Computed properties of CsKLi2Te2 (P4mm)

This crystal was modelled from CsKLi2Se2 (P4mm) by replacing Se by Te.

r2SCAN: meta-GGA DFT (VASP), gave the structure
HSE06: hybrid DFT (VASP), at the r2SCAN geometry

Computing times, on virtual CPUs of a shared Intel Xeon server
Method | k-points | One run
r2SCAN (VASP) | 6×6×4 | not given
rSCAN (GPAW) | 6×6×4 | 2.7 min on 2 CPUs
TASK (GPAW) | 6×6×4 | 82 s on 2 CPUs
DD-RSH-CAM (VASP) | 3×3×2 | not given
HSE06 (VASP) | 4×4×2 | not given
One run is the wall time to compute the 6-atom cell from scratch, at fixed geometry with those k-points, plus any analysis of its bands, orbitals and charges, which differs between methods. One run of DD-RSH-CAM (VASP) leaves out the run for its permittivity. Semilocal runs correct the energies, forces and stresses of HSE06 (VASP) for a coarse k-mesh, and a single run's time leaves them out.

Spin-orbit coupling is left out of the gap, though the crystal holds Te. A mobility here is the drift mobility that phonons alone allow, with no impurities, defects or alloy disorder; a Hall mobility can be 0.6 to 2 times that. It is from the Boltzmann equation at the r2SCAN geometry, with bands fitted to a separate HSE06 run and spin–orbit coupling added. The phonons and couplings are PBEsol's, as the program for them takes no meta-GGA. The phonons are adjusted to match the speeds of sound and zone-centre vibrations of r2SCAN (VASP), and PBEsol's permittivity is lowered by a rule tuned to measured ones. In tests with r2SCAN the mobility was 0.7 to 1.2 times the highest measured one for the purest crystals (Si, Ge, GaAs and InP). Across 33 crystals this ratio was typically 1.3, as it was with PBEsol, and between 0.8 and 5 in four cases out of five. A change of under about 10% can be numerical. The HSE06 k-mesh is coarse, which can put its gap about 0.05 eV off.

Property | r2SCAN | HSE06
Band gap (eV) | 2.68 | 2.90
Formation energy (eV/atom) | −1.259 | n/a
Volume per atom (Å³) | 33.65 | n/a
Electron mobility at 300 K (mean over directions), in cm²/(V s) | 82.7 | n/a

In r2SCAN the gap is indirect; the valence edge is mainly Te p. TASK in the program GPAW disagrees on the band gap, giving 4.55 eV. LDA in the program GPAW disagrees on the volume per atom, giving 30.41 Å³.

At 0 K, r2SCAN finds no imaginary vibration at the zone centre.

The crystal is tetragonal (P4mm). Its primitive cell in extended XYZ format, in Å:
6
Lattice="4.9376 0 0 0 4.9376 0 0 0 8.2803" pbc="T T T"
Li 2.469 0 5.342
Li 0 2.469 5.342
K 2.469 2.469 2.835
Te 0 0 3.8
Te 2.469 2.469 6.782
Cs 0 0 8.244